Relaxed structures: Cu3AsSe4

The Cu and As atoms of Cu3AsSe4 were arranged in different patterns on the sites that they share. All patterns used one cell of 16 atoms with 8 of these sites, and the atoms and the lattice relaxed.

Cu3AsSe4 (Fmm2), relaxed in r2SCAN (VASP):
{"group": "Fmm2", "cell": {"a": 7.869, "b": 7.87, "c": 11.066}, "sites": [["As", "4a", 0, 0, 0.4998], ["Cu", "4a", 0, 0, 0.0002], ["Cu", "8b", 0.25, 0.25, 0.2501], ["Se", "8c", 0, 0.246, 0.8711], ["Se", "8d", 0.2463, 0, 0.1288]]}

Cu3AsSe4 (Fmm2), relaxed in PBEsol (VASP):
{"group": "Fmm2", "cell": {"a": 7.823, "b": 7.834, "c": 10.994}, "sites": [["As", "4a", 0, 0, 0.4998], ["Cu", "4a", 0, 0, 0.0001], ["Cu", "8b", 0.25, 0.25, 0.2499], ["Se", "8c", 0, 0.2425, 0.8699], ["Se", "8d", 0.243, 0, 0.1302]]}

Cu3AsSe4 (Amm2), relaxed in r2SCAN (VASP):
{"group": "Amm2", "cell": {"a": 4.07, "b": 7.838, "c": 10.872}, "sites": [["As", "2b", 0.5, 0, 0.0053], ["Cu", "2b", 0.5, 0, 0.4904], ["Cu", "4d", 0, 0.2376, 0.248], ["Se", "2a", 0, 0, 0.3796], ["Se", "2a", 0, 0, 0.8638], ["Se", "4e", 0.5, 0.2367, 0.6324]]}

Cu3AsSe4 (Amm2), relaxed in PBEsol (VASP):
{"group": "Amm2", "cell": {"a": 4.006, "b": 7.797, "c": 10.877}, "sites": [["As", "2b", 0.5, 0, 0.0065], ["Cu", "2b", 0.5, 0, 0.4913], ["Cu", "4d", 0, 0.2369, 0.248], ["Se", "2a", 0, 0, 0.3791], ["Se", "2a", 0, 0, 0.8606], ["Se", "4e", 0.5, 0.2331, 0.6333]]}

Cu3AsSe4 (Pc), relaxed in PBEsol (VASP):
{"group": "Pc", "cell": {"a": 6.595, "b": 7.448, "c": 7.214, "beta": 113.47}, "sites": [["As", "2a", 0.9635, 0.2016, 0.9546], ["Cu", "2a", 0.0288, 0.3373, 0.5247], ["Cu", "2a", 0.4636, 0.1087, 0.4784], ["Cu", "2a", 0.512, 0.3906, 0.008], ["Se", "2a", 0.3627, 0.144, 0.1225], ["Se", "2a", 0.4139, 0.3592, 0.656], ["Se", "2a", 0.8553, 0.0732, 0.5733], ["Se", "2a", 0.9002, 0.4301, 0.1824]]}

Cu3AsSe4 (Pmm2), relaxed in r2SCAN (VASP):
{"group": "Pmm2", "cell": {"a": 4.056, "b": 7.879, "c": 5.418}, "sites": [["As", "1c", 0.5, 0, 0.4843], ["Cu", "1d", 0.5, 0.5, 0.5207], ["Cu", "2g", 0, 0.2561, 0.0019], ["Se", "1a", 0, 0, 0.7642], ["Se", "1b", 0, 0.5, 0.7518], ["Se", "2h", 0.5, 0.2628, 0.2375]]}

Cu3AsSe4 (Pmm2), relaxed in PBEsol (VASP):
{"group": "Pmm2", "cell": {"a": 4.007, "b": 7.867, "c": 5.385}, "sites": [["As", "1c", 0.5, 0, 0.4813], ["Cu", "1d", 0.5, 0.5, 0.5207], ["Cu", "2g", 0, 0.256, 0.0016], ["Se", "1a", 0, 0, 0.77], ["Se", "1b", 0, 0.5, 0.7522], ["Se", "2h", 0.5, 0.2678, 0.2363]]}
